Relaxed structures: HfTi7C4N4

The amount of Bi in HfTi7C4N4 was varied, by putting it in place of one Ti atom (site 6 of 7) in cells of 48 and 16 atoms. In each cell the atoms and the lattice relaxed.

HfTi7C4N4 (R3m), relaxed in PBEsol:
{"group": "R3m", "cell": {"a": 3.038, "c": 59.376}, "sites": [["C", "3a", 0, 0, 0.0614], ["C", "3a", 0, 0, 0.1902], ["C", "3a", 0, 0, 0.4367], ["C", "3a", 0, 0, 0.6861], ["Hf", "3a", 0, 0, 0.5008], ["N", "3a", 0, 0, 0.3118], ["N", "3a", 0, 0, 0.5648], ["N", "3a", 0, 0, 0.8111], ["N", "3a", 0, 0, 0.9382], ["Ti", "3a", 0, 0, 0.123], ["Ti", "3a", 0, 0, 0.2515], ["Ti", "3a", 0, 0, 0.3742], ["Ti", "3a", 0, 0, 0.6248], ["Ti", "3a", 0, 0, 0.7486], ["Ti", "3a", 0, 0, 0.8771], ["Ti", "3a", 0, 0, 0.9997]]}

HfTi7C4N4 (R3m), relaxed in HSE06:
{"group": "R3m", "cell": {"a": 3.044, "c": 59.491}, "sites": [["C", "3a", 0, 0, 0.3141], ["C", "3a", 0, 0, 0.5632], ["C", "3a", 0, 0, 0.8096], ["C", "3a", 0, 0, 0.9386], ["Hf", "3a", 0, 0, 0.4991], ["N", "3a", 0, 0, 0.0618], ["N", "3a", 0, 0, 0.1889], ["N", "3a", 0, 0, 0.4351], ["N", "3a", 0, 0, 0.6883], ["Ti", "3a", 0, 0, 0.0003], ["Ti", "3a", 0, 0, 0.1229], ["Ti", "3a", 0, 0, 0.2515], ["Ti", "3a", 0, 0, 0.3754], ["Ti", "3a", 0, 0, 0.6258], ["Ti", "3a", 0, 0, 0.7483], ["Ti", "3a", 0, 0, 0.8771]]}

Bi substituting for Ti (site 6 of 7) in HfTi7C4N4 (R3m), 4.76% Bi, relaxed in r2SCAN:
48
Lattice="-0.0001 5.3462 0.0001 4.6299 -2.6732 0.0001 -1.5436 -0.8912 -20.1743" pbc="T T T"
Ti 1.543 -0.876 -20.118
Ti 0.013 1.774 -20.118
Ti 3.073 1.774 -20.117
C 0 0 -18.945
C 3.086 0 -18.945
C 1.543 2.673 -18.945
Ti 3.086 -1.782 -17.665
Ti 1.543 0.891 -17.653
Ti 0 3.564 -17.665
C 1.543 -0.89 -16.438
C 0.001 1.781 -16.438
C 3.085 1.781 -16.438
Ti -0.001 0 -15.217
Ti 3.087 -0.001 -15.217
Ti 1.543 2.674 -15.217
C 3.087 -1.782 -13.928
C 1.543 0.891 -13.926
C 0 3.564 -13.928
Ti 1.543 -0.891 -12.77
Ti 0 1.782 -12.77
Ti 3.086 1.782 -12.771
N 0 0 -11.481
N 3.087 0 -11.48
N 1.543 2.673 -11.48
Hf 3.086 -1.784 -10.119
Hf 1.545 0.892 -10.118
Hf -0.002 3.565 -10.119
C 1.543 -0.891 -8.77
C 0 1.782 -8.77
C 3.087 1.782 -8.76
Ti 0.017 0.01 -7.587
Ti 3.087 -0.02 -7.586
Ti 1.526 2.683 -7.586
N 3.086 -1.628 -6.27
N 1.409 0.814 -6.27
N 0.133 3.487 -6.27
Bi 3.086 1.782 -5.073
Ti 1.543 -0.891 -4.893
Ti 0 1.781 -4.893
N 3.086 -0.075 -3.606
N 0.065 0.037 -3.606
N 1.478 2.71 -3.606
Ti 3.087 -1.807 -2.407
Ti 1.565 0.903 -2.406
Ti -0.021 3.577 -2.407
N 1.543 -0.891 -1.23
N 0 1.782 -1.23
N 3.086 1.782 -1.191

Bi substituting for Ti (site 6 of 7) in HfTi7C4N4 (R3m), 4.76% Bi, relaxed in PBEsol:
48
Lattice="-0.0001 5.3088 0 4.5975 -2.6545 0 -1.5328 -0.885 -20.0224" pbc="T T T"
Ti 1.532 -0.873 -19.972
Ti 0.01 1.763 -19.972
Ti 3.054 1.763 -19.972
C 0 0 -18.794
C 3.064 0 -18.794
C 1.532 2.654 -18.794
Ti 3.065 -1.77 -17.536
Ti 1.532 0.885 -17.526
Ti -0.001 3.539 -17.536
C 1.532 -0.884 -16.316
C 0 1.769 -16.316
C 3.064 1.769 -16.316
Ti -0.001 0 -15.102
Ti 3.065 -0.001 -15.102
Ti 1.532 2.655 -15.102
C 3.065 -1.77 -13.835
C 1.532 0.885 -13.834
C 0 3.539 -13.835
Ti 1.532 -0.885 -12.671
Ti 0 1.769 -12.671
Ti 3.064 1.769 -12.672
N -0.001 0 -11.41
N 3.065 0 -11.409
N 1.533 2.654 -11.409
Hf 3.065 -1.77 -10.049
Hf 1.533 0.885 -10.049
Hf -0.001 3.539 -10.049
C 1.532 -0.885 -8.699
C 0 1.77 -8.699
C 3.065 1.77 -8.693
Ti 0.012 0.007 -7.524
Ti 3.065 -0.013 -7.523
Ti 1.521 2.661 -7.523
N 3.065 -1.617 -6.228
N 1.4 0.809 -6.228
N 0.132 3.463 -6.228
Bi 3.065 1.769 -5.022
Ti 1.532 -0.885 -4.854
Ti 0 1.769 -4.854
N 3.065 -0.076 -3.572
N 0.066 0.038 -3.572
N 1.467 2.692 -3.572
Ti 3.065 -1.795 -2.381
Ti 1.554 0.897 -2.38
Ti -0.022 3.552 -2.381
N 1.533 -0.885 -1.209
N 0 1.77 -1.209
N 3.065 1.769 -1.173

Bi substituting for Ti (site 6 of 7) in HfTi7C4N4 (R3m), 4.76% Bi, relaxed in HSE06:
48
Lattice="0.0007 5.3169 -0.0001 4.605 -2.6579 -0.0001 -1.5349 -0.8862 -20.0888" pbc="T T T"
Ti 1.536 -0.866 -20.04
Ti 0.018 1.763 -20.04
Ti 3.054 1.763 -20.029
C 0 0 -18.867
C 3.071 0.001 -18.867
C 1.536 2.659 -18.867
Ti 3.07 -1.772 -17.593
Ti 1.535 0.886 -17.577
Ti 0.001 3.544 -17.593
C 1.535 -0.884 -16.374
C 0.002 1.772 -16.374
C 3.069 1.772 -16.373
Ti 0 0 -15.158
Ti 3.071 0 -15.158
Ti 1.536 2.66 -15.158
C 3.071 -1.771 -13.876
C 1.536 0.887 -13.875
C 0.001 3.545 -13.876
Ti 1.536 -0.885 -12.722
Ti 0.002 1.772 -12.722
Ti 3.071 1.773 -12.723
N 0.001 0 -11.452
N 3.071 0.001 -11.451
N 1.536 2.659 -11.451
Hf 3.071 -1.774 -10.078
Hf 1.538 0.888 -10.077
Hf -0.001 3.546 -10.078
C 1.535 -0.886 -8.721
C 0.001 1.773 -8.721
C 3.071 1.773 -8.709
Ti 0.02 0.012 -7.554
Ti 3.073 -0.024 -7.554
Ti 1.516 2.673 -7.554
N 3.071 -1.614 -6.242
N 1.397 0.806 -6.243
N 0.137 3.466 -6.242
Bi 3.063 1.768 -5.082
Ti 1.523 -0.885 -4.816
Ti -0.005 1.762 -4.816
N 3.068 -0.065 -3.579
N 0.053 0.031 -3.581
N 1.478 2.689 -3.579
Ti 3.089 -1.827 -2.409
Ti 1.578 0.911 -2.405
Ti -0.038 3.589 -2.409
N 1.534 -0.885 -1.219
N 0.001 1.771 -1.219
N 3.071 1.773 -1.165

Bi substituting for Ti (site 6 of 7) in HfTi7C4N4 (R3m), 14.3% Bi, relaxed in r2SCAN:
16
Lattice="1.5539 2.6891 -0.1111 -1.5539 2.6891 -0.1111 0 -2.6845 21.9509" pbc="T T T"
Ti 0.085 4.954 0.312
C 0.085 3.209 1.546
Ti 0.085 1.469 2.908
C 0.085 -0.273 4.191
Ti 0.085 3.362 5.258
C 0.085 1.623 6.617
Ti 0.085 -0.123 7.83
N 0.085 3.516 8.985
Hf 0.085 1.78 10.419
C 0.085 0.04 11.764
Ti -1.469 0.993 13.095
N 0.085 1.927 13.969
Bi 0.085 2.023 16.315
N 0.085 2.127 18.819
Ti 0.085 0.37 19.76
N 0.085 -1.368 21.161

Bi substituting for Ti (site 6 of 7) in HfTi7C4N4 (R3m), 14.3% Bi, relaxed in PBEsol:
16
Lattice="1.5425 2.6695 -0.1103 -1.5425 2.6695 -0.1103 0 -2.6657 21.7801" pbc="T T T"
Ti 0.085 4.917 0.306
C 0.085 3.186 1.541
Ti 0.085 1.458 2.879
C 0.085 -0.272 4.156
Ti 0.085 3.338 5.217
C 0.085 1.61 6.552
Ti 0.085 -0.122 7.774
N 0.085 3.49 8.9
Hf 0.085 1.766 10.326
C 0.085 0.04 11.687
Ti -1.458 0.985 12.986
N 0.085 1.913 13.877
Bi 0.085 2.009 16.198
N 0.085 2.11 18.663
Ti 0.085 0.367 19.62
N 0.085 -1.359 20.998

Bi substituting for Ti (site 6 of 7) in HfTi7C4N4 (R3m), 14.3% Bi, relaxed in HSE06:
16
Lattice="1.547 2.6772 -0.1106 -1.547 2.6772 -0.1106 0 -2.6725 21.8568" pbc="T T T"
Ti 0.085 4.932 0.323
C 0.085 3.195 1.54
Ti 0.085 1.463 2.903
C 0.085 -0.272 4.171
Ti 0.085 3.347 5.233
C 0.085 1.615 6.584
Ti 0.085 -0.123 7.784
N 0.085 3.5 8.934
Hf 0.085 1.772 10.368
C 0.085 0.04 11.718
Ti -1.462 0.988 13.04
N 0.085 1.918 13.902
Bi 0.085 2.014 16.241
N 0.085 2.118 18.752
Ti 0.085 0.369 19.68
N 0.085 -1.361 21.077
